Crystal record: Zn2PBr (R3m)

The starting structure is that of ZnTe (F-43m), with Te replaced by equal parts of P and Br in one ordered arrangement.

Structure relaxed by PBE+D3(BJ) in the program GPAW. Also run on that structure: the hybrid HSE06 (VASP) and r2SCAN (VASP). Relaxed separately: the machine-learned potential PET-OMAD-S+D3(BJ).

Computing times, on virtual CPUs of a shared server
Method | k-points | One run
PBE+D3(BJ) (GPAW) | 8×8×8 | 2.9 min on 2 CPUs
r2SCAN (VASP) | 8×8×8 | not given
HSE06 (VASP) | 4×4×4 | not given
PET-OMAD-S+D3(BJ) | n/a | under 1 s on 1 CPU
One run is the wall time to compute the 4-atom cell from scratch, at fixed geometry with those k-points, plus any analysis of its bands, orbitals and charges, which differs between methods.

The formation energy's elemental references include the Br2 molecule and orthorhombic P.

The crystal is trigonal (R3m). Its primitive cell in POSCAR format:
Zn2PBr
1.0
1.9917 3.4497 0
-1.9917 3.4497 0
0 -2.2998 6.7699
P Zn Br
1 2 1
Direct
0.8822 0.8822 0.6465
0.2219 0.2219 0.6657
0.7713 0.7713 0.3139
0.3746 0.3746 0.1238

At 0 K, PBE+D3(BJ) finds no imaginary vibration at the zone centre.

Property | Method and value
Band gap (eV) | PBE+D3(BJ) gives 0.00, HSE06 gives 0.81, r2SCAN gives 0.29
Formation energy (eV/atom) | PBE+D3(BJ) gives −0.414, PET-OMAD-S+D3(BJ) gives −0.363
Volume per atom (Å³) | PBE+D3(BJ) gives 23.26, PET-OMAD-S+D3(BJ) gives 21.96
Bulk modulus (GPa) | PET-OMAD-S+D3(BJ) gives 44
Highest TO phonon at Γ (cm⁻¹) | PBE+D3(BJ) gives 356, PET-OMAD-S+D3(BJ) gives 371

It has no band gap in PBE+D3(BJ).